Crystal record: CsRbSn2Br6 (R32)

CsRbSn2Br6 was built from CsPbBr3 (R-3c) by replacing Pb by Sn, then replacing 50% of the Cs by Rb in an ordered pattern.

How was it computed?
We optimised the atoms and lattice with plane-wave HSE06 in our DFT code, keeping the symmetry. We then ran G0W0@PBEsol (VASP) on the result. For comparison we relaxed it with r2SCAN (our DFT code).

Computing times, on virtual CPUs of a shared Intel Xeon server
Method | k-points | One run
HSE06 (our DFT code) | 4×4×4 | 2.5 min on 4 CPUs
r2SCAN (our DFT code) | 4×4×4 | 2.5 min on 1 CPU
MS0 (VASP) | 4×4×4 | not given
r2SCAN+D3(BJ)-ATM (our DFT code) | 4×4×4 | 2.7 min on 1 CPU
DD-r2SCANH+SOC (our DFT code) | 2×2×2 | 2.8 min on 4 CPUs
G0W0@PBEsol (VASP) | 2×2×2 | not given
evGW@r2SCAN (VASP) | 2×2×2 | not given
One run is the wall time to compute the 10-atom cell from scratch, at fixed geometry with those k-points, plus any analysis of its bands, orbitals and charges, which differs between methods. One run of DD-r2SCANH+SOC (our DFT code) leaves out the run for its permittivity.

The G0W0@PBEsol gap is rough, as its basis and k-mesh aren't fully converged. The formation energy's elemental references include the Br2 molecule.

Where are the atoms?
data_CsRbSn2Br6
_symmetry_space_group_name_H-M 'R32'
_symmetry_Int_Tables_number 155
_cell_length_a 8.27
_cell_length_b 8.27
_cell_length_c 19.854
_cell_angle_alpha 90
_cell_angle_beta 90
_cell_angle_gamma 120
loop_
_atom_site_label
_atom_site_fract_x
_atom_site_fract_y
_atom_site_fract_z
Br1 0 0.4297 0
Br2 0 0.5541 0.5
Rb1 0 0 0
Cs1 0 0 0.5
Sn1 0 0 0.2504

What does the calculation predict?
Band gap (eV): HSE06 gives 1.39, G0W0@PBEsol gives 1.61, r2SCAN gives 1.02
Formation energy (eV/atom): HSE06 gives −1.327, r2SCAN gives −1.443
Volume per atom (Å³): HSE06 gives 39.20, r2SCAN gives 38.63
Harmonic-mean electron mass (m_e): r2SCAN gives 0.246

In HSE06 the gap is direct. evGW@r2SCAN tends to overestimate gaps. The self-consistent evGW@r2SCAN in the program VASP gives a band gap of 1.95 eV. Local-orbital LDA in the program SIESTA disagrees on the volume per atom, giving 35.31 Å³.

What is known of its stability?
At 0 K, HSE06 finds it unstable, with imaginary vibration at the zone centre (down to 49i cm⁻¹).